Relaxed structures: RhTe2

Films of RhTe2 with (10-10) faces were cut to different thicknesses. Each has the bulk's composition, and bare surfaces. The in-plane lattice was held at the bulk's, and all atoms relaxed.

RhTe2 (P-3m1), relaxed in PBEsol (GPAW):
{"group": "P-3m1", "cell": {"a": 3.905, "c": 5.278}, "sites": [["Rh", "1a", 0, 0, 0], ["Te", "2d", "1/3", "2/3", 0.2581]]}

The (10-10) surface of RhTe2 (P-3m1), 6.8 Å film, relaxed in PBEsol (GPAW):
6
Lattice="3.9049 0 0 0 5.2812 0 0 0 18.641" pbc="T T F"
Te 0 0.973 6.72
Rh 1.952 0.024 8.19
Te 0 3.6 8.485
Te 1.952 1.681 10.156
Rh 0 5.257 10.451
Te 1.952 4.308 11.921

The (10-10) surface of RhTe2 (P-3m1), 13.5 Å film, relaxed in PBEsol (GPAW):
12
Lattice="3.9049 0 0 0 5.2812 0 0 0 25.4101" pbc="T T F"
Te 0 1.508 6.763
Rh 1.952 0.139 7.729
Te 0 3.924 8.638
Te 1.952 1.378 9.946
Rh 0 0.018 11.009
Te 1.952 3.921 12.14
Te 0 1.36 13.27
Rh 1.952 5.263 14.401
Te 0 3.903 15.464
Te 1.952 1.357 16.772
Rh 0 5.142 17.681
Te 1.952 3.773 18.647

The (10-10) surface of RhTe2 (P-3m1), 16.9 Å film, relaxed in PBEsol (GPAW):
15
Lattice="3.9049 0 0 0 5.2812 0 0 0 28.7947" pbc="T T F"
Te 0 1.586 6.78
Rh 1.952 0.202 7.73
Te 0 3.975 8.588
Te 1.952 1.441 9.964
Rh 0 0.06 10.978
Te 1.952 3.948 12.129
Te 0 1.355 13.26
Rh 1.952 0 14.397
Te 0 3.926 15.535
Te 1.952 1.333 16.666
Rh 0 5.221 17.817
Te 1.952 3.84 18.831
Te 0 1.306 20.207
Rh 1.952 5.08 21.065
Te 0 3.695 22.014
